Relaxed structures: Sc5InN6

In Sc5InN6, one N atom in 12 (site 1 of 4) was replaced by C, O or S. All runs used one cell of 24 atoms, in which the atoms and the lattice relaxed.

C substituting for N (site 1 of 4) in Sc5InN6 (P2/m), 1 in 12, relaxed in PBE:
24
Lattice="-3.2243 5.5913 0.0169 -3.2243 -5.5913 -0.0169 3.2243 0.0639 7.8924" pbc="T T T"
N -1.607 -2.789 -0.003
N -3.224 0.001 0.004
N -1.617 2.802 0.014
N -3.224 5.586 0.019
Sc -3.224 -3.735 1.296
Sc -4.843 -0.929 1.313
Sc -1.605 -0.929 1.313
Sc -3.224 1.872 1.318
N -3.224 3.79 2.549
N -3.224 -1.839 2.576
N -4.846 0.878 2.569
N -1.603 0.878 2.569
Sc -3.224 0.016 3.941
Sc 0 0.037 3.944
In -1.601 -2.778 3.955
In -1.623 2.814 3.972
C 0 -3.696 5.289
N -1.619 -0.808 5.293
N 1.619 -0.808 5.293
N 0 1.875 5.336
Sc 0 -1.785 6.593
Sc -1.604 0.989 6.597
Sc 1.604 0.989 6.597
Sc 0 3.798 6.598

C substituting for N (site 1 of 4) in Sc5InN6 (P2/m), 1 in 12, relaxed in r2SCAN:
24
Lattice="-3.2099 5.5666 0.0147 -3.2099 -5.5666 -0.0147 3.2099 0.0604 7.8632" pbc="T T T"
N -1.599 -2.777 -0.001
N -3.21 0.001 0.004
N -1.611 2.79 0.013
N -3.21 5.56 0.017
Sc -3.21 -3.717 1.294
Sc -4.822 -0.924 1.31
Sc -1.598 -0.924 1.31
Sc -3.21 1.865 1.314
N -3.21 3.768 2.55
N -3.21 -1.836 2.573
N -4.824 0.881 2.564
N -1.596 0.881 2.564
In -1.597 -2.765 3.937
Sc -3.21 0.015 3.925
Sc 0 0.035 3.93
In -1.613 2.802 3.952
C 0 -3.68 5.265
N -1.611 -0.816 5.268
N 1.611 -0.816 5.268
N 0 1.869 5.303
Sc 0 -1.781 6.57
Sc -1.596 0.981 6.573
Sc 1.596 0.981 6.573
Sc 0 3.777 6.57

O substituting for N (site 1 of 4) in Sc5InN6 (P2/m), 1 in 12, relaxed in PBE:
24
Lattice="-3.218 5.5498 -0.0204 -3.218 -5.5498 0.0204 3.218 0.011 7.8705" pbc="T T T"
Sc -3.218 -3.702 1.295
Sc -4.836 -0.916 1.297
Sc -1.6 -0.916 1.297
Sc -3.218 1.849 1.301
N -3.218 -1.781 2.562
N -4.812 0.889 2.617
N -1.624 0.889 2.617
N -3.218 3.728 2.571
In -1.647 -2.739 3.899
Sc -3.218 -0.023 3.9
Sc 0 0.006 3.95
In -1.571 2.81 3.878
N -1.602 -0.887 5.281
N 1.602 -0.887 5.281
N 0 1.825 5.289
O 0 -3.755 5.351
Sc 0 -1.814 6.604
Sc -1.587 0.916 6.593
Sc 1.587 0.916 6.593
Sc 0 3.708 6.558
N 0 -5.531 7.888
N -1.602 -2.77 7.877
N 1.602 -2.77 7.877
N 0 0.01 7.853

O substituting for N (site 1 of 4) in Sc5InN6 (P2/m), 1 in 12, relaxed in r2SCAN:
24
Lattice="-3.2032 5.525 -0.0199 -3.2032 -5.525 0.0199 3.2032 0.0114 7.8334" pbc="T T T"
Sc -3.203 -3.685 1.292
Sc -4.813 -0.913 1.293
Sc -1.593 -0.913 1.293
Sc -3.203 1.841 1.297
N -3.203 -1.78 2.559
N -4.791 0.891 2.609
N -1.616 0.891 2.609
N -3.203 3.705 2.569
In -1.638 -2.729 3.883
Sc -3.203 -0.022 3.884
Sc 0 0.006 3.929
In -1.565 2.796 3.863
O 0 -3.729 5.312
N -1.595 -0.888 5.251
N 1.595 -0.888 5.251
N 0 1.823 5.256
Sc 0 3.692 6.526
Sc 0 -1.807 6.57
Sc -1.58 0.913 6.56
Sc 1.58 0.913 6.56
N 0 -5.505 7.849
N -1.594 -2.758 7.838
N 1.594 -2.758 7.838
N 0 0.011 7.816

S substituting for N (site 1 of 4) in Sc5InN6 (P2/m), 1 in 12, relaxed in PBE:
24
Lattice="-3.2632 5.6378 -0.0105 -3.2632 -5.6378 0.0105 3.2632 0.0255 7.9897" pbc="T T T"
N -1.63 -2.822 0.028
N -3.263 0.005 0.03
N 0 -0.004 0.014
N -1.633 2.816 0.017
Sc -3.263 -3.783 1.284
Sc -4.946 -0.929 1.322
Sc -1.581 -0.929 1.322
Sc -3.263 1.894 1.351
N -3.263 -1.819 2.552
N -4.894 0.889 2.63
N -1.632 0.889 2.63
N -3.263 3.8 2.589
In -1.729 -2.749 3.876
Sc -3.263 -0.111 3.891
In -1.535 2.889 3.865
Sc 0 0.026 4.038
S 0 -3.744 5.355
N -1.632 -0.876 5.367
N 1.632 -0.876 5.367
N 0 1.855 5.387
Sc 0 3.779 6.642
Sc 0 -1.755 6.8
Sc -1.534 0.904 6.77
Sc 1.534 0.904 6.77

S substituting for N (site 1 of 4) in Sc5InN6 (P2/m), 1 in 12, relaxed in r2SCAN:
24
Lattice="-3.2495 5.6142 -0.0107 -3.2495 -5.6142 0.0107 3.2495 0.0251 7.9542" pbc="T T T"
N -1.622 -2.81 0.028
N -3.249 0.004 0.031
N 0 -0.005 0.014
N -1.627 2.805 0.017
Sc -3.249 -3.766 1.281
Sc -4.923 -0.925 1.316
Sc -1.576 -0.925 1.316
Sc -3.249 1.888 1.347
N -3.249 -1.819 2.552
N -4.875 0.891 2.622
N -1.624 0.891 2.622
N -3.249 3.78 2.588
In -1.722 -2.738 3.862
Sc -3.249 -0.11 3.874
In -1.528 2.876 3.851
Sc 0 0.024 4.015
S 0 -3.727 5.326
N -1.625 -0.879 5.338
N 1.625 -0.879 5.338
N 0 1.854 5.352
Sc 0 3.763 6.611
Sc -1.528 0.902 6.738
Sc 1.528 0.902 6.738
Sc 0 -1.746 6.765
